Relaxed structures: Ni2Al

A uniaxial stress strained Ni2Al along [11-20]. Positive strain is tensile. Indices refer to the conventional cell of the ordered crystal (P-3m1). On the cubic axes of the simpler crystal in which Al and Ni aren't told apart, [11-20] is of the type <110>. The atoms and the rest of the lattice relaxed, so that the only stress is the imposed one.

Ni2Al (P-3m1), unstable to distortion according to a learned potential, relaxed in r2SCAN (our DFT code):
{"group": "P-3m1", "cell": {"a": 3.979, "c": 4.909}, "sites": [["Al", "2d", "1/3", "2/3", 0.19], ["Ni", "1a", 0, 0, 0], ["Ni", "1b", 0, 0, 0.5], ["Ni", "2d", "1/3", "2/3", 0.6854]]}

Ni2Al (P-3m1), unstable to distortion according to a learned potential, relaxed in PBEsol (VASP):
{"group": "P-3m1", "cell": {"a": 3.975, "c": 4.905}, "sites": [["Al", "2d", "1/3", "2/3", 0.1924], ["Ni", "1a", 0, 0, 0], ["Ni", "1b", 0, 0, 0.5], ["Ni", "2d", "1/3", "2/3", 0.6871]]}

Ni2Al (P-3m1), unstable to distortion according to a learned potential, relaxed in r2SCAN+rVV10 (our DFT code):
{"group": "P-3m1", "cell": {"a": 3.968, "c": 4.895}, "sites": [["Al", "2d", "1/3", "2/3", 0.1898], ["Ni", "1a", 0, 0, 0], ["Ni", "1b", 0, 0, 0.5], ["Ni", "2d", "1/3", "2/3", 0.6852]]}

Ni2Al (P-3m1), +1.5% uniaxial strain along [11-20], relaxed in r2SCAN (our DFT code):
{"group": "C2/m", "cell": {"a": 6.8, "b": 4.039, "c": 4.909, "beta": 92.2}, "sites": [["Al", "4i", 0.1689, 0.5, 0.1899], ["Ni", "2a", 0, 0, 0], ["Ni", "2c", 0, 0, 0.5], ["Ni", "4i", 0.1651, 0.5, 0.685]]}

Ni2Al (P-3m1), +1.5% uniaxial strain along [11-20], relaxed in PBEsol (VASP):
{"group": "C2/m", "cell": {"a": 6.795, "b": 4.035, "c": 4.905, "beta": 92.16}, "sites": [["Al", "4i", 0.1691, 0.5, 0.1922], ["Ni", "2a", 0, 0, 0], ["Ni", "2c", 0, 0, 0.5], ["Ni", "4i", 0.165, 0.5, 0.6865]]}

Ni2Al (P-3m1), +1.5% uniaxial strain along [11-20], relaxed in LDA (our DFT code):
{"group": "C2/m", "cell": {"a": 6.715, "b": 3.991, "c": 4.854, "beta": 92.33}, "sites": [["Al", "4i", 0.1693, 0.5, 0.1933], ["Ni", "2a", 0, 0, 0], ["Ni", "2c", 0, 0, 0.5], ["Ni", "4i", 0.1648, 0.5, 0.6877]]}

Ni2Al (P-3m1), +1.5% uniaxial strain along [11-20], relaxed in r2SCAN+rVV10 (our DFT code):
{"group": "C2/m", "cell": {"a": 6.781, "b": 4.028, "c": 4.896, "beta": 92.24}, "sites": [["Al", "4i", 0.1689, 0.5, 0.1898], ["Ni", "2a", 0, 0, 0], ["Ni", "2c", 0, 0, 0.5], ["Ni", "4i", 0.1651, 0.5, 0.6848]]}

Ni2Al (P-3m1), +3% uniaxial strain along [11-20], relaxed in r2SCAN (our DFT code):
{"group": "C2/m", "cell": {"a": 6.738, "b": 4.098, "c": 4.907, "beta": 93.63}, "sites": [["Al", "4i", 0.1704, 0.5, 0.1895], ["Ni", "2a", 0, 0, 0], ["Ni", "2c", 0, 0, 0.5], ["Ni", "4i", 0.1642, 0.5, 0.6839]]}

Ni2Al (P-3m1), +3% uniaxial strain along [11-20], relaxed in PBEsol (VASP):
{"group": "C2/m", "cell": {"a": 6.731, "b": 4.095, "c": 4.904, "beta": 93.7}, "sites": [["Al", "4i", 0.1707, 0.5, 0.1916], ["Ni", "2a", 0, 0, 0], ["Ni", "2c", 0, 0, 0.5], ["Ni", "4i", 0.164, 0.5, 0.6852]]}

Ni2Al (P-3m1), +3% uniaxial strain along [11-20], relaxed in LDA (our DFT code):
{"group": "C2/m", "cell": {"a": 6.654, "b": 4.05, "c": 4.853, "beta": 93.8}, "sites": [["Al", "4i", 0.1709, 0.5, 0.1926], ["Ni", "2a", 0, 0, 0], ["Ni", "2c", 0, 0, 0.5], ["Ni", "4i", 0.1638, 0.5, 0.6863]]}

Ni2Al (P-3m1), +3% uniaxial strain along [11-20], relaxed in r2SCAN+rVV10 (our DFT code):
{"group": "C2/m", "cell": {"a": 6.72, "b": 4.087, "c": 4.894, "beta": 93.65}, "sites": [["Al", "4i", 0.1703, 0.5, 0.1893], ["Ni", "2a", 0, 0, 0], ["Ni", "2c", 0, 0, 0.5], ["Ni", "4i", 0.1643, 0.5, 0.6836]]}

Ni2Al (P-3m1), +4.5% uniaxial strain along [11-20], relaxed in r2SCAN (our DFT code):
{"group": "C2/m", "cell": {"a": 6.7, "b": 4.158, "c": 4.902, "beta": 94.4}, "sites": [["Al", "4i", 0.1714, 0.5, 0.1889], ["Ni", "2a", 0, 0, 0], ["Ni", "2c", 0, 0, 0.5], ["Ni", "4i", 0.1638, 0.5, 0.6829]]}

Ni2Al (P-3m1), +4.5% uniaxial strain along [11-20], relaxed in PBEsol (VASP):
{"group": "C2/m", "cell": {"a": 6.69, "b": 4.154, "c": 4.9, "beta": 94.55}, "sites": [["Al", "4i", 0.1717, 0.5, 0.1909], ["Ni", "2a", 0, 0, 0], ["Ni", "2c", 0, 0, 0.5], ["Ni", "4i", 0.1636, 0.5, 0.684]]}

Ni2Al (P-3m1), +4.5% uniaxial strain along [11-20], relaxed in LDA (our DFT code):
{"group": "C2/m", "cell": {"a": 6.613, "b": 4.109, "c": 4.848, "beta": 94.63}, "sites": [["Al", "4i", 0.1719, 0.5, 0.1919], ["Ni", "2a", 0, 0, 0], ["Ni", "2c", 0, 0, 0.5], ["Ni", "4i", 0.1633, 0.5, 0.685]]}

Ni2Al (P-3m1), +4.5% uniaxial strain along [11-20], relaxed in r2SCAN+rVV10 (our DFT code):
{"group": "C2/m", "cell": {"a": 6.682, "b": 4.147, "c": 4.889, "beta": 94.41}, "sites": [["Al", "4i", 0.1713, 0.5, 0.1887], ["Ni", "2a", 0, 0, 0], ["Ni", "2c", 0, 0, 0.5], ["Ni", "4i", 0.1638, 0.5, 0.6826]]}

Ni2Al (P-3m1), +4.5% uniaxial strain along [11-20], other dimensions held, relaxed in r2SCAN (our DFT code):
{"group": "C2/m", "cell": {"a": 6.892, "b": 4.158, "c": 4.909, "beta": 90.0}, "sites": [["Al", "4i", 0.1688, 0.5, 0.8091], ["Ni", "2a", 0, 0, 0], ["Ni", "2c", 0, 0, 0.5], ["Ni", "4i", 0.1663, 0.5, 0.314]]}

Ni2Al (P-3m1), +4.5% uniaxial strain along [11-20], other dimensions held, relaxed in PBEsol (VASP):
{"group": "C2/m", "cell": {"a": 6.886, "b": 4.154, "c": 4.905, "beta": 90.0}, "sites": [["Al", "4i", 0.1691, 0.5, 0.8061], ["Ni", "2a", 0, 0, 0], ["Ni", "2c", 0, 0, 0.5], ["Ni", "4i", 0.1663, 0.5, 0.3116]]}

Ni2Al (P-3m1), +4.5% uniaxial strain along [11-20], other dimensions held, relaxed in LDA (our DFT code):
{"group": "C2/m", "cell": {"a": 6.81, "b": 4.109, "c": 4.854, "beta": 90.0}, "sites": [["Al", "4i", 0.1692, 0.5, 0.8049], ["Ni", "2a", 0, 0, 0], ["Ni", "2c", 0, 0, 0.5], ["Ni", "4i", 0.1663, 0.5, 0.3104]]}

Ni2Al (P-3m1), +4.5% uniaxial strain along [11-20], other dimensions held, relaxed in r2SCAN+rVV10 (our DFT code):
{"group": "C2/m", "cell": {"a": 6.874, "b": 4.147, "c": 4.895, "beta": 90.0}, "sites": [["Al", "4i", 0.1688, 0.5, 0.8093], ["Ni", "2a", 0, 0, 0], ["Ni", "2c", 0, 0, 0.5], ["Ni", "4i", 0.1663, 0.5, 0.3143]]}
